Crystal record: Al2AsPS4Se4 (P2)

This crystal was modelled from AlPS2Se2 (P-4; itself made from AlPS4 by substitution) by making a 1 + 1 superlattice of P and As (001) planes.

PBE+D3(BJ): plane-wave DFT (GPAW), gave the structure
HSE06: hybrid DFT (VASP), at the PBE+D3(BJ) geometry
PET-MAD-S 1.6+D3(BJ): machine-learned potential, relaxed for itself

Computing times, on virtual CPUs of a shared server
Method | k-points | One run
PBE+D3(BJ) (GPAW) | 4×4×3 | 1.7 min on 2 CPUs
r2SCAN+D3(BJ) (VASP) | 4×4×3 | not given
HSE06 (VASP) | 2×2×2 | not given
PET-MAD-S 1.6+D3(BJ) | n/a | under 1 s on 1 CPU
One run is the wall time to compute the 12-atom cell from scratch, at fixed geometry with those k-points, plus any analysis of its bands, orbitals and charges, which differs between methods.

The formation energy's elemental references include orthorhombic P and the S8 molecule.

The crystal is monoclinic, P2 (No. 3), with a = 5.922 Å, b = 8.490 Å, c = 6.041 Å, β = 90.2°. Its sites are Al 1d (1/2, 0.738, 1/2), 1d (1/2, 0.264, 1/2); As 1c (1/2, 0.743, 0); P 1b (0, 0.258, 1/2); S 2e (0.303, 0.600, 0.240), 2e (0.223, 0.392, 0.690); Se 2e (0.722, 0.894, 0.248), 2e (0.233, 0.113, 0.288).

At 0 K, PET-MAD-S 1.6+D3(BJ) finds no imaginary vibration in a supercell of 48 atoms.

Property | Method and value
Band gap (eV) | PBE+D3(BJ) gives 1.29, HSE06 gives 2.25
Formation energy (eV/atom) | PBE+D3(BJ) gives −0.433, PET-MAD-S 1.6+D3(BJ) gives −0.555
Volume per atom (Å³) | PBE+D3(BJ) gives 25.31, PET-MAD-S 1.6+D3(BJ) gives 26.34
Bulk modulus (GPa) | PET-MAD-S 1.6+D3(BJ) gives 19
Harmonic-mean electron mass (m_e) | PBE+D3(BJ) gives 0.690
Harmonic-mean hole mass (m_e) | PBE+D3(BJ) gives 0.89

In PBE+D3(BJ) the gap is indirect; the valence edge is mainly Se p and S p; the conduction edge is mainly Se p, S p and As s.